Relaxed structures: CoAl

In CoAl, every Al atom was replaced by Ti, Fe or Ga. Each began in the structure of CoAl, and the atoms and the lattice relaxed within its symmetry.

CoAl (Pm-3m), relaxed in revPBE (GPAW):
{"group": "Pm-3m", "cell": {"a": 2.873}, "sites": [["Al", "1a", 0, 0, 0], ["Co", "1b", 0.5, 0.5, 0.5]]}

CoTi (Pm-3m), spin-polarized, relaxed in PBE (VASP):
{"group": "Pm-3m", "cell": {"a": 2.981}, "sites": [["Co", "1b", 0.5, 0.5, 0.5], ["Ti", "1a", 0, 0, 0]]}

CoTi (Pm-3m), spin-polarized, relaxed in revPBE (GPAW):
{"group": "Pm-3m", "cell": {"a": 3.005}, "sites": [["Co", "1b", 0.5, 0.5, 0.5], ["Ti", "1a", 0, 0, 0]]}

CoFe (Pm-3m), spin-polarized, relaxed in revPBE (GPAW):
{"group": "Pm-3m", "cell": {"a": 2.871}, "sites": [["Co", "1b", 0.5, 0.5, 0.5], ["Fe", "1a", 0, 0, 0]]}

CoGa (Pm-3m), relaxed in revPBE (GPAW):
{"group": "Pm-3m", "cell": {"a": 2.907}, "sites": [["Co", "1b", 0.5, 0.5, 0.5], ["Ga", "1a", 0, 0, 0]]}

CoGa (Pm-3m), held on the lattice of CoAl, spin-polarized, relaxed in PBE (VASP):
{"group": "Pm-3m", "cell": {"a": 2.851}, "sites": [["Co", "1b", 0.5, 0.5, 0.5], ["Ga", "1a", 0, 0, 0]]}

CoGa (Pm-3m), held on the lattice of CoAl, spin-polarized, relaxed in revPBE (GPAW):
{"group": "Pm-3m", "cell": {"a": 2.873}, "sites": [["Co", "1b", 0.5, 0.5, 0.5], ["Ga", "1a", 0, 0, 0]]}
